Relaxed structures: CaMg2Bi2

In CaMg2Bi2, every Mg atom was replaced by Sr or Pb. Each began in the structure of CaMg2Bi2, and the atoms and the lattice relaxed within its symmetry.

CaSr2Bi2 (P-3m1), relaxed in PBEsol (VASP):
{"group": "P-3m1", "cell": {"a": 5.536, "c": 7.065}, "sites": [["Bi", "2d", "1/3", "2/3", 0.2008], ["Ca", "1a", 0, 0, 0], ["Sr", "2d", "1/3", "2/3", 0.6886]]}

CaSr2Bi2 (P-3m1), relaxed in LDA (ABINIT):
{"group": "P-3m1", "cell": {"a": 5.462, "c": 6.948}, "sites": [["Bi", "2d", "1/3", "2/3", 0.2016], ["Ca", "1a", 0, 0, 0], ["Sr", "2d", "1/3", "2/3", 0.6903]]}

CaSr2Bi2 (P-3m1), relaxed in r2SCAN (VASP):
{"group": "P-3m1", "cell": {"a": 5.58, "c": 7.209}, "sites": [["Bi", "2d", "1/3", "2/3", 0.2057], ["Ca", "1a", 0, 0, 0], ["Sr", "2d", "1/3", "2/3", 0.6893]]}

CaPb2Bi2 (P-3m1), relaxed in PBEsol (VASP):
{"group": "P-3m1", "cell": {"a": 5.346, "c": 7.021}, "sites": [["Bi", "2d", "1/3", "2/3", 0.2096], ["Ca", "1a", 0, 0, 0], ["Pb", "2d", "1/3", "2/3", 0.668]]}

CaPb2Bi2 (P-3m1), relaxed in LDA (SIESTA):
{"group": "P-3m1", "cell": {"a": 5.297, "c": 6.977}, "sites": [["Bi", "2d", "1/3", "2/3", 0.2075], ["Ca", "1a", 0, 0, 0], ["Pb", "2d", "1/3", "2/3", 0.6686]]}
